Relaxed structures: TaNbN2

Biaxial strain was applied to TaNbN2 in the (001) plane. Positive strain is tensile. Indices refer to the conventional cell of the ordered crystal (Imm2). On the hexagonal axes of the simpler crystal in which Nb and Ta aren't told apart, (001) is of the type {10-10}. The atoms and the rest of the lattice relaxed, so that the only stress is the imposed one.

TaNbN2 (Imm2), +0.8% biaxial strain in the (001) plane, relaxed in r2SCAN (VASP):
{"group": "Imm2", "cell": {"a": 2.97, "b": 5.812, "c": 5.081}, "sites": [["N", "4d", 0, 0.2487, 0.6668], ["Nb", "2a", 0, 0, 0.3324], ["Ta", "2b", 0, 0.5, 0.334]]}

TaNbN2 (Imm2), +1.6% biaxial strain in the (001) plane, relaxed in r2SCAN (VASP):
{"group": "Imm2", "cell": {"a": 2.994, "b": 5.858, "c": 5.06}, "sites": [["N", "4d", 0, 0.2487, 0.6668], ["Nb", "2a", 0, 0, 0.3324], ["Ta", "2b", 0, 0.5, 0.334]]}

TaNbN2 (Imm2), +2.4% biaxial strain in the (001) plane, relaxed in r2SCAN (VASP):
{"group": "Imm2", "cell": {"a": 3.017, "b": 5.905, "c": 5.041}, "sites": [["N", "4d", 0, 0.2487, 0.6667], ["Nb", "2a", 0, 0, 0.3325], ["Ta", "2b", 0, 0.5, 0.334]]}

TaNbN2 (Imm2), +2.4% biaxial strain in the (001) plane, other dimensions held, relaxed in r2SCAN (VASP):
{"group": "Imm2", "cell": {"a": 3.017, "b": 5.905, "c": 5.103}, "sites": [["N", "4d", 0, 0.2486, 0.6666], ["Nb", "2a", 0, 0, 0.3326], ["Ta", "2b", 0, 0.5, 0.3341]]}
